Relaxed structures: YRu2GeP

In YRu2GeP, every Ru atom was replaced by Cu, Rh, Os or Ir. Each began in the structure of YRu2GeP, and the atoms and the lattice relaxed within its symmetry.

YRu2GeP (I4mm), relaxed in PBEsol (GPAW):
{"group": "I4mm", "cell": {"a": 4.099, "c": 9.683}, "sites": [["Ge", "2a", 0, 0, 0.6225], ["P", "2a", 0, 0, 0.3673], ["Ru", "4b", 0, 0.5, 0.2584], ["Y", "2a", 0, 0, 0.9996]]}

YRu2GeP (I4mm), relaxed in HSE06 (our DFT code):
{"group": "I4mm", "cell": {"a": 4.115, "c": 9.664}, "sites": [["Ge", "2a", 0, 0, 0.6248], ["P", "2a", 0, 0, 0.3651], ["Ru", "4b", 0, 0.5, 0.2586], ["Y", "2a", 0, 0, 0.9991]]}

YRu2GeP (I4mm), relaxed in HISS (our DFT code):
{"group": "I4mm", "cell": {"a": 4.108, "c": 9.588}, "sites": [["Ge", "2a", 0, 0, 0.6253], ["P", "2a", 0, 0, 0.3645], ["Ru", "4b", 0, 0.5, 0.2585], ["Y", "2a", 0, 0, 0.9994]]}

YCu2GeP (I4mm), relaxed in HSE06 (our DFT code):
{"group": "I4mm", "cell": {"a": 4.002, "c": 10.045}, "sites": [["Cu", "4b", 0, 0.5, 0.2533], ["Ge", "2a", 0, 0, 0.6181], ["P", "2a", 0, 0, 0.3841], ["Y", "2a", 0, 0, 0.9974]]}

YCu2GeP (I4mm), relaxed in HISS (our DFT code):
{"group": "I4mm", "cell": {"a": 4.003, "c": 9.956}, "sites": [["Cu", "4b", 0, 0.5, 0.253], ["Ge", "2a", 0, 0, 0.6181], ["P", "2a", 0, 0, 0.3843], ["Y", "2a", 0, 0, 0.9978]]}

YRh2GeP (I4mm), relaxed in PBEsol (GPAW):
{"group": "I4mm", "cell": {"a": 4.006, "c": 10.076}, "sites": [["Ge", "2a", 0, 0, 0.6149], ["P", "2a", 0, 0, 0.38], ["Rh", "4b", 0, 0.5, 0.2569], ["Y", "2a", 0, 0, 0.9975]]}

YRh2GeP (I4mm), relaxed in HSE06 (our DFT code):
{"group": "I4mm", "cell": {"a": 3.999, "c": 10.103}, "sites": [["Ge", "2a", 0, 0, 0.6151], ["P", "2a", 0, 0, 0.3804], ["Rh", "4b", 0, 0.5, 0.2568], ["Y", "2a", 0, 0, 0.997]]}

YRh2GeP (I4mm), relaxed in HISS (our DFT code):
{"group": "I4mm", "cell": {"a": 3.989, "c": 10.041}, "sites": [["Ge", "2a", 0, 0, 0.615], ["P", "2a", 0, 0, 0.3807], ["Rh", "4b", 0, 0.5, 0.2566], ["Y", "2a", 0, 0, 0.9972]]}

YOs2GeP (I4mm), relaxed in PBEsol (GPAW):
{"group": "I4mm", "cell": {"a": 4.127, "c": 9.669}, "sites": [["Ge", "2a", 0, 0, 0.6203], ["Os", "4b", 0, 0.5, 0.2587], ["P", "2a", 0, 0, 0.3676], ["Y", "2a", 0, 0, 0.0008]]}

YOs2GeP (I4mm), relaxed in HSE06 (our DFT code):
{"group": "I4mm", "cell": {"a": 4.145, "c": 9.642}, "sites": [["Ge", "2a", 0, 0, 0.6223], ["Os", "4b", 0, 0.5, 0.2587], ["P", "2a", 0, 0, 0.3662], ["Y", "2a", 0, 0, 0.0003]]}

YOs2GeP (I4mm), relaxed in HISS (our DFT code):
{"group": "I4mm", "cell": {"a": 4.136, "c": 9.578}, "sites": [["Ge", "2a", 0, 0, 0.6226], ["Os", "4b", 0, 0.5, 0.2586], ["P", "2a", 0, 0, 0.3658], ["Y", "2a", 0, 0, 0.0006]]}

YIr2GeP (I4mm), relaxed in PBEsol (GPAW):
{"group": "I4mm", "cell": {"a": 4.015, "c": 10.103}, "sites": [["Ge", "2a", 0, 0, 0.6128], ["Ir", "4b", 0, 0.5, 0.2579], ["P", "2a", 0, 0, 0.3792], ["Y", "2a", 0, 0, 0.9983]]}

YIr2GeP (I4mm), relaxed in HSE06 (our DFT code):
{"group": "I4mm", "cell": {"a": 4.024, "c": 10.087}, "sites": [["Ge", "2a", 0, 0, 0.6133], ["Ir", "4b", 0, 0.5, 0.2578], ["P", "2a", 0, 0, 0.3789], ["Y", "2a", 0, 0, 0.9983]]}

YIr2GeP (I4mm), relaxed in HISS (our DFT code):
{"group": "I4mm", "cell": {"a": 4.012, "c": 10.023}, "sites": [["Ge", "2a", 0, 0, 0.6133], ["Ir", "4b", 0, 0.5, 0.2577], ["P", "2a", 0, 0, 0.379], ["Y", "2a", 0, 0, 0.9986]]}

YCu2GeP (I4mm), held on the lattice of YRu2GeP, relaxed in r2SCAN (our DFT code):
{"group": "I4mm", "cell": {"a": 4.124, "c": 9.73}, "sites": [["Cu", "4b", 0, 0.5, 0.2532], ["Ge", "2a", 0, 0, 0.6213], ["P", "2a", 0, 0, 0.378], ["Y", "2a", 0, 0, 0.0005]]}

YCu2GeP (I4mm), held on the lattice of YRu2GeP, relaxed in PBEsol (GPAW):
{"group": "I4mm", "cell": {"a": 4.099, "c": 9.683}, "sites": [["Cu", "4b", 0, 0.5, 0.2541], ["Ge", "2a", 0, 0, 0.621], ["P", "2a", 0, 0, 0.3769], ["Y", "2a", 0, 0, 0.0001]]}

YCu2GeP (I4mm), held on the lattice of YRu2GeP, relaxed in HSE06 (our DFT code):
{"group": "I4mm", "cell": {"a": 4.114, "c": 9.665}, "sites": [["Cu", "4b", 0, 0.5, 0.2531], ["Ge", "2a", 0, 0, 0.6205], ["P", "2a", 0, 0, 0.38], ["Y", "2a", 0, 0, 0.9996]]}

YCu2GeP (I4mm), held on the lattice of YRu2GeP, relaxed in HISS (our DFT code):
{"group": "I4mm", "cell": {"a": 4.109, "c": 9.588}, "sites": [["Cu", "4b", 0, 0.5, 0.2529], ["Ge", "2a", 0, 0, 0.6203], ["P", "2a", 0, 0, 0.38], ["Y", "2a", 0, 0, 0.0002]]}
